Crystal record: In2HfTiSi2 (P-3m1)

In2HfTiSi2 was modelled from Mg2HfZrSi2 (P-3m1; itself made from ZrBeSi by substitution) by replacing Mg by In, then replacing Zr by Ti.

PBE: plane-wave DFT (VASP), gave the structure
SevenNet-0: machine-learned potential, relaxed for itself

Computing times, on virtual CPUs of a shared server
Method | k-points | One run
PBE (VASP) | 9×9×6 | 3.1 min on 1 CPU
SevenNet-0 | n/a | under 1 s on 1 CPU
One run is the wall time to compute the 6-atom cell from scratch, at fixed geometry with those k-points, plus any analysis of its bands, orbitals and charges, which differs between methods.

A machine-learned potential finds that this structure, once disturbed, distorts and gains at least 266 meV per atom. The density of states is a broadened average over interpolated bands, and can be 20% or more from the value at the Fermi level itself.

The crystal is trigonal (P-3m1). Its primitive cell in fractional coordinates:
a, b, c = 4.771, 4.771, 5.654 Å; α, β, γ = 90°, 90°, 120°
In 0.6667 0.3333 0.7358
In 0.3333 0.6667 0.2642
Si 0.6667 0.3333 0.2451
Si 0.3333 0.6667 0.7549
Ti 0 0 0.5
Hf 0 0 0

At 0 K, SevenNet-0 finds it unstable against strain. In PBE it is unstable against its elements.

Formation energy (eV/atom): PBE gives 0.076, SevenNet-0 gives −0.006
Volume per atom (Å³): PBE gives 18.58, SevenNet-0 gives 18.79
Density of states at E_F (states/eV per atom): PBE gives 0.79

It has no band gap in PBE, and the states at the Fermi level are mainly Ti d and Hf d.